Relaxed structures: InCuO

Hydrostatic pressure was applied to InCuO. The atoms and the lattice relaxed at each pressure.

InCuO (P4322), unstable to distortion according to a learned potential, relaxed in PBEsol (VASP):
{"group": "P4_322", "cell": {"a": 4.815, "c": 9.201}, "sites": [["Cu", "4c", 0.1522, 0.1522, 0.625], ["In", "4c", 0.2768, 0.2768, 0.125], ["O", "4a", 0, 0.4022, 0.5]]}

InCuO (P4322), at 1.5 GPa, relaxed in r2SCAN (VASP):
{"group": "P4_322", "cell": {"a": 4.757, "c": 9.358}, "sites": [["Cu", "4c", 0.1529, 0.1529, 0.625], ["In", "4c", 0.2875, 0.2875, 0.125], ["O", "4a", 0, 0.4023, 0.5]]}

InCuO (P4322), at 1.5 GPa, relaxed in PBEsol (VASP):
{"group": "P4_322", "cell": {"a": 4.796, "c": 9.026}, "sites": [["Cu", "4c", 0.1474, 0.1474, 0.625], ["In", "4c", 0.2772, 0.2772, 0.125], ["O", "4a", 0, 0.4063, 0.5]]}

InCuO (P4322), at 3 GPa, relaxed in r2SCAN (VASP):
{"group": "P4_322", "cell": {"a": 4.735, "c": 9.214}, "sites": [["Cu", "4c", 0.1471, 0.1471, 0.625], ["In", "4c", 0.2874, 0.2874, 0.125], ["O", "4a", 0, 0.4054, 0.5]]}

InCuO (P4322), at 3 GPa, relaxed in PBEsol (VASP):
{"group": "P4_322", "cell": {"a": 4.785, "c": 8.842}, "sites": [["Cu", "4c", 0.1423, 0.1423, 0.625], ["In", "4c", 0.2777, 0.2777, 0.125], ["O", "4a", 0, 0.41, 0.5]]}

InCuO (P4322), at 4.5 GPa, relaxed in r2SCAN (VASP):
{"group": "P4_322", "cell": {"a": 4.715, "c": 9.1}, "sites": [["Cu", "4c", 0.1421, 0.1421, 0.625], ["In", "4c", 0.2874, 0.2874, 0.125], ["O", "4a", 0, 0.4078, 0.5]]}

InCuO (P4322), at 4.5 GPa, relaxed in PBEsol (VASP) (doubtful: it relaxed to a cell whose proportions differ from the given one's by over 8%):
{"group": "P4_322", "cell": {"a": 4.811, "c": 8.518}, "sites": [["Cu", "4c", 0.1405, 0.1405, 0.625], ["In", "4c", 0.2744, 0.2744, 0.125], ["O", "4a", 0, 0.4168, 0.5]]}

InCuO (P4322), at 6 GPa, relaxed in r2SCAN (VASP) (doubtful):
{"group": "P4_322", "cell": {"a": 4.694, "c": 9.019}, "sites": [["Cu", "4c", 0.1392, 0.1392, 0.625], ["In", "4c", 0.2877, 0.2877, 0.125], ["O", "4a", 0, 0.4098, 0.5]]}

InCuO (P4322), at 6 GPa, relaxed in PBEsol (VASP) (doubtful: it relaxed to a cell whose proportions differ from the given one's by over 8%):
{"group": "P4_322", "cell": {"a": 4.801, "c": 8.407}, "sites": [["Cu", "4c", 0.1395, 0.1395, 0.625], ["In", "4c", 0.2744, 0.2744, 0.125], ["O", "4a", 0, 0.4192, 0.5]]}
